Relaxed structures: Zr2TiPdSi4

The amount of Ga in Zr2TiPdSi4 was varied, by putting it in place of one Si atom (site 2 of 4) in cells of 32, 16 and 8 atoms. In each cell the atoms and the lattice relaxed.

Zr2TiPdSi4 (Pm), relaxed in r2SCAN (VASP):
{"group": "Pm", "cell": {"a": 5.037, "b": 3.704, "c": 7.209, "beta": 90.31}, "sites": [["Pd", "1a", 0.8754, 0, 0.8897], ["Si", "1a", 0.1446, 0, 0.4479], ["Si", "1a", 0.3599, 0, 0.9474], ["Si", "1b", 0.6411, 0.5, 0.0374], ["Si", "1b", 0.8596, 0.5, 0.5288], ["Ti", "1a", 0.616, 0, 0.2978], ["Zr", "1b", 0.132, 0.5, 0.1792], ["Zr", "1b", 0.3714, 0.5, 0.6718]]}

Zr2TiPdSi4 (Pm), relaxed in PBEsol (GPAW):
{"group": "Pm", "cell": {"a": 5.069, "b": 3.715, "c": 6.836, "beta": 90.34}, "sites": [["Pd", "1a", 0.8772, 0, 0.1546], ["Si", "1a", 0.1358, 0, 0.5489], ["Si", "1a", 0.3651, 0, 0.0501], ["Si", "1b", 0.6517, 0.5, 0.9598], ["Si", "1b", 0.8573, 0.5, 0.4516], ["Ti", "1a", 0.6111, 0, 0.6861], ["Zr", "1b", 0.1345, 0.5, 0.8221], ["Zr", "1b", 0.3674, 0.5, 0.3267]]}

Zr2TiPdSi4 (Pm), relaxed in rSCAN (VASP):
{"group": "Pm", "cell": {"a": 5.032, "b": 3.702, "c": 7.179, "beta": 90.12}, "sites": [["Pd", "1a", 0.8778, 0, 0.8842], ["Si", "1a", 0.1429, 0, 0.4483], ["Si", "1a", 0.3618, 0, 0.9482], ["Si", "1b", 0.6428, 0.5, 0.0377], ["Si", "1b", 0.859, 0.5, 0.5307], ["Ti", "1a", 0.6144, 0, 0.299], ["Zr", "1b", 0.1317, 0.5, 0.1793], ["Zr", "1b", 0.3696, 0.5, 0.6726]]}

Ga substituting for Si (site 2 of 4) in Zr2TiPdSi4 (Pm), 6.25% Ga, relaxed in r2SCAN (VASP):
32
Lattice="-5.0154 0 7.1663 5.0522 0 7.1948 -5.0338 7.4559 -0.0142" pbc="T T T"
Zr -4.373 5.585 1.285
Ti -1.933 3.74 2.131
Si -4.313 3.71 3.21
Ga 0.732 0 3.282
Si -0.724 1.911 3.796
Si -5.758 5.545 3.782
Zr -3.191 1.856 4.843
Zr 1.879 1.929 4.876
Zr -3.155 5.527 4.862
Pd -0.586 0 6.243
Pd 4.435 0 6.408
Pd -5.609 3.737 6.384
Pd -0.575 3.719 6.398
Si -3.197 0 6.823
Si 1.843 0 6.781
Si -3.178 3.714 6.82
Si 1.856 3.742 6.834
Si -1.77 1.849 7.415
Si -6.804 5.607 7.401
Si -1.779 5.59 7.442
Si 3.255 1.866 7.456
Zr -4.349 5.61 8.444
Zr 0.685 1.845 8.458
Zr -4.355 1.871 8.466
Ti -1.851 0 9.261
Ti 3.097 0 9.326
Ti -1.914 3.716 9.311
Si 0.733 0 10.408
Si -4.295 3.746 10.39
Si -0.7 1.849 10.949
Si -5.734 5.607 10.934
Zr -3.173 5.599 12.023

Ga substituting for Si (site 2 of 4) in Zr2TiPdSi4 (Pm), 6.25% Ga, relaxed in PBEsol (GPAW):
32
Lattice="-5.0527 0 6.7778 5.1227 0 6.8278 -5.0877 7.4673 -0.025" pbc="T T T"
Zr -4.405 5.571 1.177
Ti -1.968 3.745 2.133
Ga 0.729 0 3.085
Si -4.385 3.72 3.055
Si -0.718 1.9 3.73
Si -5.806 5.567 3.705
Zr -3.211 1.856 4.576
Zr 1.905 1.913 4.61
Zr -3.182 5.554 4.585
Pd -0.602 0 5.709
Pd -5.679 3.746 5.717
Pd -0.591 3.721 5.742
Si 1.883 0 6.438
Si -3.204 0 6.477
Si -3.185 3.73 6.451
Si 1.903 3.737 6.476
Si -6.821 5.604 7.03
Si -1.733 1.864 7.055
Si 3.346 1.867 7.098
Si -1.741 5.601 7.073
Zr -4.37 1.897 7.98
Zr 0.726 1.86 8.006
Zr -4.362 5.607 7.981
Ti -1.863 0 8.89
Ti -1.933 3.723 8.935
Ti 3.125 0 8.957
Si 0.736 0 9.876
Si -4.35 3.747 9.858
Si -0.673 1.852 10.526
Si -5.76 5.615 10.501
Zr -3.176 5.611 11.379
Pd -0.566 0 12.58

Ga substituting for Si (site 2 of 4) in Zr2TiPdSi4 (Pm), 12.5% Ga, relaxed in r2SCAN (VASP):
16
Lattice="-5.0435 3.7406 -0.0302 5.0435 3.7406 0.0302 -0.0385 -3.7406 -7.1675" pbc="T T T"
Si -1.831 -1.868 -6.934
Si -1.831 1.868 -6.934
Zr 0.625 -1.832 -5.881
Zr 0.625 1.832 -5.881
Ti -1.901 0 -5.095
Ti 3.038 0 -5.008
Si 0.677 0 -3.913
Ga 0.706 3.741 -3.916
Si -0.769 1.844 -3.409
Si 4.275 1.896 -3.379
Zr 1.838 1.824 -2.283
Zr -3.206 1.916 -2.313
Pd -0.591 3.741 -0.902
Pd 4.447 3.741 -0.737
Si 1.837 3.741 -0.381
Si -3.202 3.741 -0.344

Ga substituting for Si (site 2 of 4) in Zr2TiPdSi4 (Pm), 12.5% Ga, relaxed in PBEsol (GPAW):
16
Lattice="-5.1213 3.7541 -0.0372 5.1213 3.7541 0.0372 -0.0516 -3.7541 -6.739" pbc="T T T"
Si -1.834 -1.89 -6.481
Si -1.834 1.89 -6.481
Zr 0.638 -1.831 -5.564
Zr 0.638 1.831 -5.564
Ti -1.943 0 -4.655
Ti 3.05 0 -4.559
Si 0.638 0 -3.669
Ga 0.698 3.754 -3.693
Si -0.766 1.863 -3.044
Si 4.355 1.891 -3.006
Zr 1.859 1.822 -2.155
Zr -3.262 1.933 -2.192
Pd -0.647 0 -1.083
Pd -0.641 3.754 -1.098
Si 1.877 3.754 -0.366
Si -3.241 3.754 -0.305

Ga substituting for Si (site 2 of 4) in Zr2TiPdSi4 (Pm), 25% Ga, relaxed in r2SCAN (VASP) (doubtful):
8
Lattice="0 -3.7703 0 -5.0762 0 -0.0465 -0.061 0 -7.1044" pbc="T T T"
Si -1.861 -1.885 -6.884
Zr -4.468 -1.885 -5.873
Ti -1.981 0 -5.037
Ga -4.397 0 -3.883
Si -0.81 -1.885 -3.398
Zr -3.205 -1.885 -2.275
Pd -0.597 0 -0.873
Si -3.229 0 -0.38

Ga substituting for Si (site 2 of 4) in Zr2TiPdSi4 (Pm), 25% Ga, relaxed in PBEsol (GPAW) (doubtful: it relaxed to a cell whose proportions differ from the given one's by over 8%):
8
Lattice="0 -3.7839 0 -5.1695 0 -0.0351 -0.0501 0 -6.6813" pbc="T T T"
Si -1.858 -1.892 -6.414
Zr -4.53 -1.892 -5.579
Ti -2.015 0 -4.566
Ga -4.488 0 -3.682
Si -0.773 -1.892 -3.014
Zr -3.273 -1.892 -2.154
Pd -0.666 0 -1.107
Si -3.276 0 -0.349

Ga substituting for Si (site 2 of 4) in Zr2TiPdSi4 (Pm), 25% Ga, relaxed in rSCAN (VASP):
8
Lattice="0 -3.7752 0 -5.169 0 -0.0335 -0.0465 0 -6.8348" pbc="T T T"
Si -1.868 -1.888 -6.567
Zr -4.538 -1.888 -5.689
Ti -2.023 0 -4.707
Ga -4.495 0 -3.751
Si -0.762 -1.888 -3.129
Zr -3.256 -1.888 -2.193
Pd -0.648 0 -1.082
Si -3.271 0 -0.355
